Relaxed structures: VF2

In VF2, every V atom was replaced by Mg, Co or Ni. Each began in the structure of VF2, and the atoms and the lattice relaxed within its symmetry.

CoF2 (P42/mnm), spin-polarized, not the ground state, relaxed in PBE (VASP):
{"group": "P4_2/mnm", "cell": {"a": 4.709, "c": 3.236}, "sites": [["Co", "2a", 0, 0, 0], ["F", "4f", 0.1964, 0.8036, 0.5]]}

NiF2 (P42/mnm), held on the lattice of VF2, spin-polarized, relaxed in PBE (VASP):
{"group": "P4_2/mnm", "cell": {"a": 4.829, "c": 3.286}, "sites": [["F", "4f", 0.1923, 0.8077, 0.5], ["Ni", "2a", 0, 0, 0]]}
